Trigonal ScInTe2 from first principles

The starting structure is a calculated one from the Alexandria database (agm005115051).

How was it computed?
Structure relaxed by PBEsol in the program VASP. Also run on that structure: the hybrid HSE06 (VASP). Relaxed separately: the machine-learned potential PET-OMat-S.

Computing times, on virtual CPUs of a shared Intel Xeon server
Method | k-points | One run
PBEsol (VASP) | 11×11×11 | not given
r2SCAN (GPAW) | 11×11×11 | 8.4 min on 8 CPUs
HSE06 (VASP) | 10×10×10 | not given
HSE12s (VASP) | 6×6×6 | not given
PET-OMat-S | n/a | under 1 s on 1 CPU
One run is the wall time to compute the 4-atom cell from scratch, at fixed geometry with those k-points, plus any analysis of its bands, orbitals and charges, which differs between methods. HSE06 (VASP) takes its exact exchange from every second k-point along each axis.

HSE06 tends to make a metal's bands too wide and its moments too large, so a GGA is often nearer to measurement. The density of states is a broadened average over interpolated bands, and can be 20% or more from the value at the Fermi level itself.

Where are the atoms?
The crystal is trigonal (R3m). Its primitive cell in extended XYZ format, in Å:
4
Lattice="-2.0484 3.548 0 2.0484 3.548 0 -2.0484 -1.1827 -8.0439" pbc="T T T"
Sc -2.048 3.548 -0.002
In -2.048 3.548 -4.037
Te 0 4.731 -1.715
Te -2.048 1.183 -6.361

What does the calculation predict?
Property | PBEsol | HSE06 | PET-OMat-S
Formation energy (eV/atom) | −0.821 | n/a | −0.858
Volume per atom (Å³) | 29.23 | n/a | 31.38
Bulk modulus (GPa) | n/a | n/a | 31
Density of states within 0.4 eV of E_F (states/eV per atom) | 0.24 | 0.17 | n/a

It has no band gap in PBEsol, and the states at the Fermi level are mainly Sc d. It has none in HSE06 either.

What is known of its stability?
At 0 K, PET-OMat-S finds no imaginary vibration in a supercell of 16 atoms.